Relaxed structures: Co3Si

One point defect at a time was put into Co3Si: Si vacancy; Co vacancy. The perfect cell has 32 atoms. Its lattice was held, and the atoms relaxed.

Co3Si (Pm-3m), spin-polarized, relaxed in r2SCAN+rVV10:
{"group": "Pm-3m", "cell": {"a": 3.505}, "sites": [["Co", "3c", 0, 0.5, 0.5], ["Si", "1a", 0, 0, 0]]}

A neutral Si vacancy in Co3Si (Pm-3m), 32-atom cell, spin-polarized, relaxed in r2SCAN:
{"group": "Pm-3m", "cell": {"a": 7.034}, "sites": [["Co", "12i", 0, 0.2485, 0.2485], ["Co", "12j", 0.2507, 0.2507, 0.5], ["Si", "1b", 0.5, 0.5, 0.5], ["Si", "3c", 0, 0.5, 0.5], ["Si", "3d", 0, 0, 0.5]]}

A neutral Si vacancy in Co3Si (Pm-3m), 32-atom cell, spin-polarized, relaxed in PBEsol:
{"group": "Pm-3m", "cell": {"a": 6.873}, "sites": [["Co", "12i", 0, 0.2467, 0.2467], ["Co", "12j", 0.2496, 0.2496, 0.5], ["Si", "1b", 0.5, 0.5, 0.5], ["Si", "3c", 0, 0.5, 0.5], ["Si", "3d", 0, 0, 0.5]]}

A neutral Co vacancy in Co3Si (Pm-3m), 32-atom cell, spin-polarized, relaxed in r2SCAN:
{"group": "P4/mmm", "cell": {"a": 7.034, "c": 7.034}, "sites": [["Co", "1b", 0, 0, 0.5], ["Co", "1c", 0.5, 0.5, 0], ["Co", "1d", 0.5, 0.5, 0.5], ["Co", "2e", 0, 0.5, 0.5], ["Co", "2f", 0, 0.5, 0], ["Co", "8s", 0, 0.2447, 0.2382], ["Co", "8t", 0.2493, 0.5, 0.2549], ["Si", "4j", 0.2526, 0.2526, 0], ["Si", "4k", 0.2425, 0.2425, 0.5]]}

A neutral Co vacancy in Co3Si (Pm-3m), 32-atom cell, spin-polarized, relaxed in PBEsol:
{"group": "P4/mmm", "cell": {"a": 6.873, "c": 6.873}, "sites": [["Co", "1b", 0, 0, 0.5], ["Co", "1c", 0.5, 0.5, 0], ["Co", "1d", 0.5, 0.5, 0.5], ["Co", "2e", 0, 0.5, 0.5], ["Co", "2f", 0, 0.5, 0], ["Co", "8s", 0, 0.2443, 0.2408], ["Co", "8t", 0.2492, 0.5, 0.2527], ["Si", "4j", 0.2554, 0.2554, 0], ["Si", "4k", 0.2483, 0.2483, 0.5]]}

A neutral Co vacancy in Co3Si (Pm-3m), 32-atom cell, spin-polarized, relaxed in r2SCAN+rVV10:
{"group": "P4/mmm", "cell": {"a": 7.01, "c": 7.01}, "sites": [["Co", "1b", 0, 0, 0.5], ["Co", "1c", 0.5, 0.5, 0], ["Co", "1d", 0.5, 0.5, 0.5], ["Co", "2e", 0, 0.5, 0.5], ["Co", "2f", 0, 0.5, 0], ["Co", "8s", 0, 0.2445, 0.2383], ["Co", "8t", 0.2493, 0.5, 0.2547], ["Si", "4j", 0.2524, 0.2524, 0], ["Si", "4k", 0.2428, 0.2428, 0.5]]}
